Relaxed structures: LiCo2O4

A uniaxial stress strained LiCo2O4 along [010]. Positive strain is tensile. Indices refer to the conventional cell of the ordered crystal (P2/m). The atoms and the rest of the lattice relaxed, so that the only stress is the imposed one.

LiCo2O4 (P2/m), -0.75% uniaxial strain along [010], spin-polarized, relaxed in PBE:
{"group": "P2/m", "cell": {"a": 4.876, "b": 2.808, "c": 5.155, "beta": 109.85}, "sites": [["Co", "1b", 0, 0.5, 0], ["Co", "1d", 0.5, 0, 0], ["Li", "1c", 0, 0, 0.5], ["O", "2m", 0.2355, 0, 0.1969], ["O", "2n", 0.2563, 0.5, 0.794]]}

LiCo2O4 (P2/m), +1.5% uniaxial strain along [010], spin-polarized, relaxed in PBE:
{"group": "P2/m", "cell": {"a": 4.842, "b": 2.872, "c": 5.106, "beta": 109.17}, "sites": [["Co", "1b", 0, 0.5, 0], ["Co", "1d", 0.5, 0, 0], ["Li", "1c", 0, 0, 0.5], ["O", "2m", 0.2304, 0, 0.1963], ["O", "2n", 0.2614, 0.5, 0.7952]]}

LiCo2O4 (P2/m), +1.5% uniaxial strain along [010], other dimensions held, spin-polarized, relaxed in PBE:
{"group": "P2/m", "cell": {"a": 4.864, "b": 2.872, "c": 5.139, "beta": 109.6}, "sites": [["Co", "1b", 0, 0.5, 0], ["Co", "1d", 0.5, 0, 0], ["Li", "1c", 0, 0, 0.5], ["O", "2m", 0.2319, 0, 0.1951], ["O", "2n", 0.2596, 0.5, 0.7961]]}
